Cu2Co3Ni3 (P-4m2)

Cu2Co3Ni3 was derived from Fe2Co3Ni3 (P-4m2; itself made from Ni3Fe by substitution) by replacing Fe by Cu.

PBEsol: plane-wave DFT (VASP), gave the structure
SevenNet-l3i5: machine-learned potential, relaxed for itself
MS2: meta-GGA DFT (VASP), at the PBEsol geometry

Computing times, on virtual CPUs of a shared server
Method | k-points | One run
PBEsol (VASP) | 11×11×6 | 4.1 min on 4 CPUs
MS2 (VASP) | 11×11×6 | 8.2 min on 12 CPUs
SevenNet-l3i5 | n/a | under 1 s on 1 CPU
One run is the wall time to compute the 8-atom cell from scratch, at fixed geometry with those k-points, plus any analysis of its bands, orbitals and charges, which differs between methods.

The density of states is a broadened average over interpolated bands, and can be 20% or more from the value at the Fermi level itself. The spins were started parallel, and another order may lie lower.

{"space_group": "P-4m2 (No. 115)", "abc_angstrom": [3.49, 3.49, 6.984], "angles": [90, 90, 90], "sites": [["Cu", "1a", 0, 0, 0], ["Cu", "1d", 0, 0, 0.5], ["Co", "2g", 0.5, 0, 0.2529], ["Co", "1c", 0.5, 0.5, 0.5], ["Ni", "1b", 0.5, 0.5, 0], ["Ni", "2g", 0, 0.5, 0.2511]]}

Property | PBEsol | SevenNet-l3i5 | MS2
Formation energy (eV/atom) | 0.105 | 0.049 | n/a
Spin moment per atom (μB) | 0.83 | n/a | 0.92
Volume per atom (Å³) | 10.63 | 11.12 | n/a
Bulk modulus (GPa) | n/a | 204 | n/a
Density of states at E_F (states/eV per atom) | 1.34 | n/a | 0.69

It has no band gap in PBEsol, and the states at the Fermi level are mainly Co d and Ni d.

At 0 K, SevenNet-l3i5 finds no imaginary vibration in a supercell of 32 atoms. In PBEsol it is unstable against its elements.